Relaxed structures: PtSn2

Films of PtSn2 with (111) faces were cut to different thicknesses. Each has the bulk's composition, and bare surfaces. The in-plane lattice was held at the bulk's, and all atoms relaxed.

The (111) surface of PtSn2 (Fm-3m), 3.7 Å film, relaxed in PBEsol (VASP):
3
Lattice="4.5661 0 0 -2.2831 3.9544 0 0 0 14.8621" pbc="T T F"
Sn 0 0 6.603
Pt 0 2.636 7.431
Sn 2.283 1.318 8.259

The (111) surface of PtSn2 (Fm-3m), 7.4 Å film, relaxed in PBEsol (VASP):
6
Lattice="4.5661 0 0 -2.2831 3.9544 0 0 0 18.5862" pbc="T T F"
Sn 0 0 6.503
Pt 0 2.636 7.555
Sn 2.283 1.318 8.281
Sn 0 2.636 10.305
Pt 2.283 1.318 11.031
Sn 0 0 12.084

The (111) surface of PtSn2 (Fm-3m), 11.2 Å film, relaxed in PBEsol (VASP):
9
Lattice="4.5661 0 0 -2.2831 3.9544 0 0 0 22.3103" pbc="T T F"
Sn 0 0 6.523
Pt 0 2.636 7.543
Sn 2.283 1.318 8.332
Sn 0 2.636 10.245
Pt 2.283 1.318 11.155
Sn 0 0 12.065
Sn 2.283 1.318 13.978
Pt 0 0 14.768
Sn 0 2.636 15.787

The (111) surface of PtSn2 (Fm-3m), 14.9 Å film, relaxed in PBEsol (VASP):
12
Lattice="4.5661 0 0 -2.2831 3.9544 0 0 0 26.0345" pbc="T T F"
Sn 0 0 6.502
Pt 0 2.636 7.543
Sn 2.283 1.318 8.318
Sn 0 2.636 10.252
Pt 2.283 1.318 11.133
Sn 0 0 12.101
Sn 2.283 1.318 13.934
Pt 0 0 14.901
Sn 0 2.636 15.782
Sn 0 0 17.716
Pt 0 2.636 18.492
Sn 2.283 1.318 19.532
